Crystal record: AgCuMnF6 (P42nm)

The starting structure is that of LiCuCoF6 (P42nm), with Co replaced by Mn, and Li replaced by Ag.

VASP relaxed the atoms and the lattice in PBE+U, with PBE PAW potentials (F, Mn_pv, Cu, Ag), a 520 eV cutoff, Gaussian smearing of 0.05 eV, U = 3.9 eV on Mn d and 5×5×2 k-points along the computed cell's own vectors. r2SCAN was run once at that geometry, with no U, from the same starting spins. The spins are collinear and spin–orbit coupling is left out, so no moment has an orbital part. An atom's moment is the part within a sphere round it, so the atoms' moments needn't add up to the cell's. In a test, such moments on V to Ni lay typically 0.2 to 0.4 μB from measured ordered moments. In a test, a search of spin orders like the one below ended with antiparallel spins for three in four known antiferromagnets, and with parallel ones for seven in eight ferromagnets.

Computing times, on virtual CPUs of a shared server
Method | k-points | Work | Runs | Total CPU time
PBE+U (VASP) | 5×5×2 | 1 cell of 18 atoms, relaxed | 12 | 5.7 h
r2SCAN (VASP) | 5×5×2 | 1 cell of 18 atoms, fixed geometry | 1 | 62 min
A total includes any relaxation, mostly from another method's geometry, and further runs for band edges, spin states, other properties or references, whose cells and meshes can differ.

A machine-learned potential finds that the relaxed structure, once disturbed, distorts and gains about 5 meV per atom or more. In a metal, r2SCAN tends to overstate moments. The PBE+U formation energy is against the pure elements, each relaxed by the same method but with no U on Mn. It includes the fitted corrections of Wang et al. (2021) that the Materials Project uses: −0.462 eV for each F and −1.668 eV for each Mn. In a test on known compounds, such values lay typically 0.05 eV per atom from measured enthalpies, and over 0.18 in one case of ten. It doesn't show whether the crystal is stable against other compounds.

The crystal is tetragonal (P42nm). Its 18-atom cell in extended XYZ format, in Å:
18
Lattice="4.9322 0 0 0 4.9322 0 0 0 9.9315" pbc="T T T"
F 0.888 4.044 1.635
F 1.076 3.856 4.767
F 1.058 3.874 8.492
F 4.044 0.888 1.635
F 3.856 1.076 4.767
F 3.874 1.058 8.492
F 1.39 1.39 9.733
F 1.408 1.408 3.526
F 1.578 1.578 6.601
F 3.525 3.525 3.526
F 3.354 3.354 6.601
F 3.542 3.542 9.733
Mn 2.466 2.466 8.309
Mn 0 0 3.343
Cu 2.466 2.466 4.938
Cu 0 0 9.904
Ag 2.466 2.466 1.655
Ag 0 0 6.621

Spin moments in μB, in the same order of atoms:
PBE+U: −0.08 −0.07 −0.07 −0.08 −0.07 −0.07 −0.07 −0.07 −0.08 −0.07 −0.08 −0.07 4.37 4.37 −0.78 −0.78 −0.28 −0.28
r2SCAN: −0.05 −0.05 −0.04 −0.05 −0.05 −0.04 −0.05 −0.04 −0.05 −0.04 −0.05 −0.05 4.19 4.19 −0.80 −0.80 −0.25 −0.25

Property | Method and value
Net spin moment of the 18-atom cell | PBE+U gives 6.00 μB, r2SCAN gives 6.00 μB
Formation energy | PBE+U gives −2.098 eV/atom
Volume | PBE+U gives 13.42 Å³ per atom

In PBE+U the state given has antiparallel spins that don't cancel, and no gap or one of under 0.1 eV. Its spins started with sizes of 5 μB on Mn and 1 μB on Cu. The crystal was first relaxed from a start with parallel spins, and two other patterns of signs were then tried at that geometry. The lower lay 86 meV per atom of Cu or Mn below the first state, so it was relaxed in its turn and is the one given. The first had parallel spins, with a net moment of 10.00 μB for this cell. An order that wasn't tried may lie lower. The relaxation kept the symmetry of the atoms and their starting spins. Any distortions of under 0.02 Å were then averaged out.